Relaxed structures: PtAl2

Films of PtAl2 with (110) faces were cut to different thicknesses. Each has the bulk's composition, and bare surfaces. The in-plane lattice was held at the bulk's, and all atoms relaxed.

PtAl2 (Fm-3m), relaxed in rev-vdW-DF2 (VASP):
{"group": "Fm-3m", "cell": {"a": 5.924}, "sites": [["Al", "8c", 0.25, 0.25, 0.25], ["Pt", "4a", 0, 0, 0]]}

The (110) surface of PtAl2 (Fm-3m), 6.3 Å film, relaxed in r2SCAN (VASP):
9
Lattice="4.1726 0 0 0 5.901 0 0 0 17.1694" pbc="T T F"
Al 0 1.548 6.607
Pt 2.086 2.95 6.581
Al 0 4.353 6.607
Pt 0 0 8.585
Al 2.086 1.472 8.585
Al 2.086 4.429 8.585
Al 0 1.548 10.562
Pt 2.086 2.95 10.588
Al 0 4.353 10.562

The (110) surface of PtAl2 (Fm-3m), 8.3 Å film, relaxed in r2SCAN (VASP):
12
Lattice="4.1726 0 0 0 5.901 0 0 0 19.2541" pbc="T T F"
Al 0 1.578 6.622
Pt 2.086 2.95 6.597
Al 0 4.323 6.622
Pt 0 0 8.548
Al 2.086 1.482 8.618
Al 2.086 4.419 8.618
Al 0 1.468 10.636
Al 0 4.433 10.636
Pt 2.086 2.95 10.706
Al 2.086 1.372 12.632
Al 2.086 4.529 12.632
Pt 0 0 12.657

The (110) surface of PtAl2 (Fm-3m), 10.4 Å film, relaxed in r2SCAN (VASP):
15
Lattice="4.1726 0 0 0 5.901 0 0 0 21.3388" pbc="T T F"
Al 0 1.569 6.608
Pt 2.086 2.95 6.579
Al 0 4.332 6.608
Pt 0 0 8.542
Al 2.086 1.481 8.607
Al 2.086 4.42 8.607
Al 0 1.467 10.669
Pt 2.086 2.95 10.669
Al 0 4.434 10.669
Al 2.086 1.481 12.732
Al 2.086 4.42 12.732
Pt 0 0 12.797
Al 0 1.569 14.731
Al 0 4.332 14.731
Pt 2.086 2.95 14.759

The (110) surface of PtAl2 (Fm-3m), 12.5 Å film, relaxed in r2SCAN (VASP):
18
Lattice="4.1726 0 0 0 5.901 0 0 0 23.4235" pbc="T T F"
Al 0 1.564 6.591
Pt 2.086 2.95 6.565
Al 0 4.337 6.591
Pt 0 0 8.535
Al 2.086 1.487 8.598
Al 2.086 4.414 8.598
Al 0 1.471 10.656
Pt 2.086 2.95 10.678
Al 0 4.43 10.656
Pt 0 0 12.746
Al 2.086 1.479 12.768
Al 2.086 4.422 12.768
Al 0 1.464 14.826
Al 0 4.437 14.826
Pt 2.086 2.95 14.888
Al 2.086 1.387 16.833
Al 2.086 4.514 16.833
Pt 0 0 16.858

The (110) surface of PtAl2 (Fm-3m), 12.5 Å film, relaxed in rev-vdW-DF2 (VASP):
18
Lattice="4.1889 0 0 0 5.924 0 0 0 23.4235" pbc="T T F"
Al 0 1.55 6.53
Pt 2.094 2.962 6.549
Al 0 4.374 6.53
Pt 0 0 8.526
Al 2.094 1.493 8.587
Al 2.094 4.431 8.587
Al 0 1.477 10.653
Pt 2.094 2.962 10.673
Al 0 4.447 10.653
Pt 0 0 12.75
Al 2.094 1.485 12.77
Al 2.094 4.439 12.77
Al 0 1.469 14.837
Al 0 4.455 14.837
Pt 2.094 2.962 14.898
Pt 0 0 16.875
Al 2.094 1.412 16.894
Al 2.094 4.512 16.894
